Crystal record: V2CSi (P-6m2)

This crystal was derived from W2CSi (P-6m2; itself made from WC by substitution) by replacing W by V.

How was it computed?
PBEsol: plane-wave DFT (VASP), gave the structure
PET-OMat-S: machine-learned potential, relaxed for itself

Computing times, on virtual CPUs of a shared server
Method | k-points | One run
PBEsol (VASP) | 15×15×6 | 39 s on 1 CPU
PET-OMat-S | n/a | under 1 s on 1 CPU
One run is the wall time to compute the 4-atom cell from scratch, at fixed geometry with those k-points, plus any analysis of its bands, orbitals and charges, which differs between methods.

The formation energy's elemental references include diamond-cubic C. The plasma energy is the unscreened one, from the bands' slopes on the Fermi surface, which was sampled on a fine grid of its own, and not on the k-mesh. It is not the plasmon's energy, which is shifted by transitions between bands. Among metals that have been measured, Drude fits to optical data mostly come within 10% of such values for simple and noble metals. They are up to about 40% lower for transition metals and their compounds, and lower still for strongly correlated ones. The mean over directions is a root mean square. The product ρλ of resistivity and mean free path follows from the Fermi surface alone, which was sampled on a fine grid of its own, and not on the k-mesh. It assumes one mean free path λ for all electrons, and gives neither ρ nor λ by itself. The smaller it is, the less resistivity a thin film's or wire's surfaces add. As a guide to real films it is rough: among metals that have been measured, fits to resistivity against thickness match it for some, and are larger for most, at times tenfold. The mean over directions is a harmonic one, and can be far from the value in any one direction: here the values in the basal plane and along c differ by a factor of up to 1.9.

Where are the atoms?
{"space_group": "P-6m2 (No. 187)", "abc_angstrom": [2.775, 2.775, 6.582], "angles": [90, 90, 120], "sites": [["C", "1e", 0.6667, 0.3333, 0], ["Si", "1f", 0.6667, 0.3333, 0.5], ["V", "2g", 0, 0, 0.1974]]}

What does the calculation predict?
Property | PBEsol | PET-OMat-S
Formation energy (eV/atom) | −0.403 | −0.328
Volume per atom (Å³) | 10.97 | 11.32
Drude plasma energy (mean over directions), in eV | 2.44 | n/a
Resistivity times mean free path, ρλ (mean over directions), in 10⁻¹⁶ Ω m² | 21.3 | n/a

It has no band gap in PBEsol, and the states at the Fermi level are mainly V d.

What is known of its stability?
At 0 K, PBEsol finds no imaginary vibration at the zone centre.